Monoclinic In3Ga3Al4P6Sb4 from first principles

In3Ga3Al4P6Sb4 was derived from In3Al2P3Sb2 (R3m; itself made from InP by substitution) by replacing 50% of the In by Ga in an ordered pattern.

We optimised the atoms and lattice with plane-wave r2SCAN in VASP, keeping the symmetry. We then ran the hybrid HSE06 (VASP) on the result.

Computing times, on virtual CPUs of a shared Intel Xeon server
Method | k-points | One run
r2SCAN (VASP) | 5×3×5 | 4 min on 8 CPUs
SCAN (VASP) | 5×3×5 | 14 min on 6 CPUs
HSE06 (VASP) | 3×2×3 | 11 min on 16 CPUs
N12-SX (VASP) | 3×2×3 | 8.9 min on 16 CPUs
One run is the wall time to compute the 20-atom cell from scratch, at fixed geometry with those k-points, plus any analysis of its bands, orbitals and charges, which differs between methods.

Spin-orbit coupling is left out of the properties listed below, though the crystal holds Sb. The formation energy's elemental references include orthorhombic P.

The crystal is monoclinic (Cm). Its primitive cell in POSCAR format:
In3Ga3Al4P6Sb4
1.0
2.0726 -3.5898 0
6.2284 3.5959 0.0086
-2.0566 1.2058 16.9905
Al P Ga In Sb
4 6 3 3 4
Direct
0.8999 0.2977 0.7998
0.4014 0.8021 0.8028
0.1031 0.7037 0.2063
0.6023 0.1961 0.2046
0.2142 0.057 0.4284
0.7213 0.5898 0.4425
0.6246 0.8717 0.2491
0.1201 0.374 0.2403
0.0339 0.6935 0.0677
0.5326 0.1615 0.0652
0.0107 0.0025 0.0214
0.7911 0.6033 0.5822
0.6946 0.8945 0.3893
0.5109 0.5024 0.0218
0.288 0.0925 0.576
0.1959 0.4022 0.3918
0.9317 0.9778 0.8635
0.4286 0.4749 0.8572
0.8219 0.2871 0.6439
0.3232 0.7657 0.6464

Band gap (eV): r2SCAN gives 0.00, HSE06 gives 0.26
Formation energy (eV/atom): r2SCAN gives −0.334
Volume per atom (Å³): r2SCAN gives 25.33

It has no band gap in r2SCAN. SG4 in the program VASP disagrees on the formation energy, giving −0.140 eV/atom. PBEsol in the program VASP disagrees on the formation energy, giving −0.196 eV/atom.

At 0 K, the machine-learned potential PET-OMat-S finds no imaginary vibration in a supercell of 40 atoms. Its r2SCAN energy of mixing from In3Al2P3Sb2 and Ga3Al2P3Sb2 in the R3m structure is +4 meV/atom.